Relaxed structures: Zr5CN4

Biaxial strain was applied to Zr5CN4 in the (001) plane. Positive strain is tensile. Indices refer to the conventional cell of the ordered crystal (C2/m). On the cubic axes of the simpler crystal in which C and N aren't told apart, (001) is of the type {311}. The atoms and the rest of the lattice relaxed, so that the only stress is the imposed one.

Zr5CN4 (C2/m), relaxed in LAK (VASP):
{"group": "C2/m", "cell": {"a": 10.911, "b": 3.289, "c": 8.064, "beta": 119.49}, "sites": [["C", "2c", 0, 0, 0.5], ["N", "4i", 0.0996, 0.5, 0.9028], ["N", "4i", 0.1979, 0, 0.2927], ["Zr", "2a", 0, 0, 0], ["Zr", "4i", 0.1003, 0.5, 0.4051], ["Zr", "4i", 0.1942, 0, 0.7952]]}

Zr5CN4 (C2/m), relaxed in PBE (SIESTA):
{"group": "C2/m", "cell": {"a": 10.857, "b": 3.273, "c": 8.02, "beta": 119.51}, "sites": [["C", "2c", 0, 0, 0.5], ["N", "4i", 0.0992, 0.5, 0.9014], ["N", "4i", 0.1991, 0, 0.295], ["Zr", "2a", 0, 0, 0], ["Zr", "4i", 0.1003, 0.5, 0.4036], ["Zr", "4i", 0.1959, 0, 0.7972]]}

Zr5CN4 (C2/m), +1% biaxial strain in the (001) plane, relaxed in PBEsol (VASP):
{"group": "C2/m", "cell": {"a": 10.847, "b": 3.27, "c": 7.905, "beta": 119.71}, "sites": [["C", "2c", 0, 0, 0.5], ["N", "4i", 0.099, 0.5, 0.9014], ["N", "4i", 0.1994, 0, 0.2957], ["Zr", "2a", 0, 0, 0], ["Zr", "4i", 0.1003, 0.5, 0.403], ["Zr", "4i", 0.1969, 0, 0.7986]]}

Zr5CN4 (C2/m), +1% biaxial strain in the (001) plane, relaxed in PBE (SIESTA):
{"group": "C2/m", "cell": {"a": 10.966, "b": 3.305, "c": 7.994, "beta": 119.75}, "sites": [["C", "2c", 0, 0, 0.5], ["N", "4i", 0.099, 0.5, 0.9016], ["N", "4i", 0.1993, 0, 0.2954], ["Zr", "2a", 0, 0, 0], ["Zr", "4i", 0.0999, 0.5, 0.4038], ["Zr", "4i", 0.1961, 0, 0.7977]]}

Zr5CN4 (C2/m), +2% biaxial strain in the (001) plane, relaxed in PBEsol (VASP):
{"group": "C2/m", "cell": {"a": 10.954, "b": 3.303, "c": 7.88, "beta": 119.95}, "sites": [["C", "2c", 0, 0, 0.5], ["N", "4i", 0.0989, 0.5, 0.9016], ["N", "4i", 0.1995, 0, 0.2959], ["Zr", "2a", 0, 0, 0], ["Zr", "4i", 0.1, 0.5, 0.4032], ["Zr", "4i", 0.197, 0, 0.799]]}

Zr5CN4 (C2/m), +2% biaxial strain in the (001) plane, relaxed in PBE (SIESTA):
{"group": "C2/m", "cell": {"a": 11.074, "b": 3.338, "c": 7.975, "beta": 120.04}, "sites": [["C", "2c", 0, 0, 0.5], ["N", "4i", 0.0988, 0.5, 0.9018], ["N", "4i", 0.1994, 0, 0.2957], ["Zr", "2a", 0, 0, 0], ["Zr", "4i", 0.0995, 0.5, 0.404], ["Zr", "4i", 0.1964, 0, 0.7982]]}

Zr5CN4 (C2/m), +3% biaxial strain in the (001) plane, relaxed in PBEsol (VASP):
{"group": "C2/m", "cell": {"a": 11.062, "b": 3.335, "c": 7.862, "beta": 120.23}, "sites": [["C", "2c", 0, 0, 0.5], ["N", "4i", 0.0987, 0.5, 0.9018], ["N", "4i", 0.1997, 0, 0.2961], ["Zr", "2a", 0, 0, 0], ["Zr", "4i", 0.0996, 0.5, 0.4034], ["Zr", "4i", 0.1972, 0, 0.7995]]}

Zr5CN4 (C2/m), +3% biaxial strain in the (001) plane, relaxed in LAK (VASP):
{"group": "C2/m", "cell": {"a": 11.238, "b": 3.387, "c": 8.012, "beta": 120.44}, "sites": [["C", "2c", 0, 0, 0.5], ["N", "4i", 0.0987, 0.5, 0.9031], ["N", "4i", 0.1987, 0, 0.2944], ["Zr", "2a", 0, 0, 0], ["Zr", "4i", 0.0987, 0.5, 0.4056], ["Zr", "4i", 0.1953, 0, 0.7975]]}

Zr5CN4 (C2/m), +3% biaxial strain in the (001) plane, relaxed in PBE (SIESTA):
{"group": "C2/m", "cell": {"a": 11.183, "b": 3.371, "c": 7.961, "beta": 120.35}, "sites": [["C", "2c", 0, 0, 0.5], ["N", "4i", 0.0986, 0.5, 0.9019], ["N", "4i", 0.1996, 0, 0.2959], ["Zr", "2a", 0, 0, 0], ["Zr", "4i", 0.0991, 0.5, 0.4042], ["Zr", "4i", 0.1966, 0, 0.7988]]}

Zr5CN4 (C2/m), +3% biaxial strain in the (001) plane, other dimensions held, relaxed in PBEsol (VASP):
{"group": "C2/m", "cell": {"a": 11.062, "b": 3.335, "c": 7.992, "beta": 120.24}, "sites": [["C", "2c", 0, 0, 0.5], ["N", "4i", 0.0988, 0.5, 0.9016], ["N", "4i", 0.1994, 0, 0.2956], ["Zr", "2a", 0, 0, 0], ["Zr", "4i", 0.0997, 0.5, 0.4038], ["Zr", "4i", 0.1968, 0, 0.7988]]}

Zr5CN4 (C2/m), +3% biaxial strain in the (001) plane, other dimensions held, relaxed in PBE (SIESTA):
{"group": "C2/m", "cell": {"a": 11.183, "b": 3.371, "c": 8.079, "beta": 120.24}, "sites": [["C", "2c", 0, 0, 0.5], ["N", "4i", 0.0988, 0.5, 0.9017], ["N", "4i", 0.1994, 0, 0.2953], ["Zr", "2a", 0, 0, 0], ["Zr", "4i", 0.0993, 0.5, 0.4046], ["Zr", "4i", 0.1961, 0, 0.7979]]}
